Relaxed structures: Ti2PdNiSi4

A uniaxial stress strained Ti2PdNiSi4 along [001]. Positive strain is tensile. Indices refer to the conventional cell of the ordered crystal (Pm). The atoms and the rest of the lattice relaxed, so that the only stress is the imposed one.

Ti2PdNiSi4 (Pm), +1.2% uniaxial strain along [001], relaxed in PBEsol (VASP):
{"group": "Pm", "cell": {"a": 4.706, "b": 3.7, "c": 6.385, "beta": 92.18}, "sites": [["Ni", "1b", 0.1088, 0.5, 0.8172], ["Pd", "1b", 0.3767, 0.5, 0.3216], ["Si", "1a", 0.1659, 0, 0.5661], ["Si", "1a", 0.3191, 0, 0.0206], ["Si", "1b", 0.6467, 0.5, 0.9526], ["Si", "1b", 0.8665, 0.5, 0.4609], ["Ti", "1a", 0.6575, 0, 0.6825], ["Ti", "1a", 0.8589, 0, 0.1785]]}

Ti2PdNiSi4 (Pm), +2.4% uniaxial strain along [001], relaxed in PBEsol (VASP):
{"group": "Pm", "cell": {"a": 4.683, "b": 3.688, "c": 6.46, "beta": 92.09}, "sites": [["Ni", "1b", 0.113, 0.5, 0.8151], ["Pd", "1b", 0.375, 0.5, 0.3215], ["Si", "1a", 0.1666, 0, 0.5641], ["Si", "1a", 0.3179, 0, 0.0211], ["Si", "1b", 0.648, 0.5, 0.9528], ["Si", "1b", 0.865, 0.5, 0.4613], ["Ti", "1a", 0.6577, 0, 0.6842], ["Ti", "1a", 0.8568, 0, 0.18]]}

Ti2PdNiSi4 (Pm), +3.6% uniaxial strain along [001], relaxed in PBEsol (VASP):
{"group": "Pm", "cell": {"a": 4.659, "b": 3.678, "c": 6.536, "beta": 92.04}, "sites": [["Ni", "1b", 0.1172, 0.5, 0.8129], ["Pd", "1b", 0.373, 0.5, 0.3212], ["Si", "1a", 0.1675, 0, 0.562], ["Si", "1a", 0.3166, 0, 0.0211], ["Si", "1b", 0.6496, 0.5, 0.9531], ["Si", "1b", 0.8632, 0.5, 0.4618], ["Ti", "1a", 0.658, 0, 0.6861], ["Ti", "1a", 0.8549, 0, 0.1818]]}

Ti2PdNiSi4 (Pm), +3.6% uniaxial strain along [001], other dimensions held, relaxed in PBEsol (VASP):
{"group": "Pm", "cell": {"a": 4.728, "b": 3.713, "c": 6.536, "beta": 92.4}, "sites": [["Ni", "1b", 0.1115, 0.5, 0.8153], ["Pd", "1b", 0.375, 0.5, 0.3229], ["Si", "1a", 0.1658, 0, 0.5651], ["Si", "1a", 0.3192, 0, 0.0224], ["Si", "1b", 0.648, 0.5, 0.9517], ["Si", "1b", 0.8651, 0.5, 0.4606], ["Ti", "1a", 0.6577, 0, 0.6835], ["Ti", "1a", 0.8578, 0, 0.1786]]}
